Relaxed structures: SnO

Biaxial strain was applied to SnO in the (010) plane. Positive strain is tensile. The atoms and the rest of the lattice relaxed, so that the only stress is the imposed one.

SnO (Pmn21), -2.4% biaxial strain in the (010) plane, relaxed in rVV10:
{"group": "Pmn2_1", "cell": {"a": 3.328, "b": 5.958, "c": 3.832}, "sites": [["O", "2a", 0, 0.8819, 0.7122], ["Sn", "2a", 0, 0.2295, 0.5378]]}

SnO (Pmn21), -1.2% biaxial strain in the (010) plane, relaxed in rVV10:
{"group": "Pmn2_1", "cell": {"a": 3.369, "b": 5.923, "c": 3.88}, "sites": [["O", "2a", 0, 0.8829, 0.7172], ["Sn", "2a", 0, 0.2291, 0.5328]]}

SnO (Pmn21), +1.2% biaxial strain in the (010) plane, relaxed in rVV10:
{"group": "Pmn2_1", "cell": {"a": 3.45, "b": 5.85, "c": 3.974}, "sites": [["O", "2a", 0, 0.886, 0.7271], ["Sn", "2a", 0, 0.2285, 0.5229]]}

SnO (Pmn21), +2.4% biaxial strain in the (010) plane, relaxed in rVV10:
{"group": "Pmn2_1", "cell": {"a": 3.491, "b": 5.811, "c": 4.021}, "sites": [["O", "2a", 0, 0.8883, 0.7323], ["Sn", "2a", 0, 0.2284, 0.5177]]}

SnO (Pmn21), +2.4% biaxial strain in the (010) plane, other dimensions held, relaxed in rVV10:
{"group": "Pmn2_1", "cell": {"a": 3.491, "b": 5.887, "c": 4.021}, "sites": [["O", "2a", 0, 0.8896, 0.7323], ["Sn", "2a", 0, 0.2257, 0.5177]]}
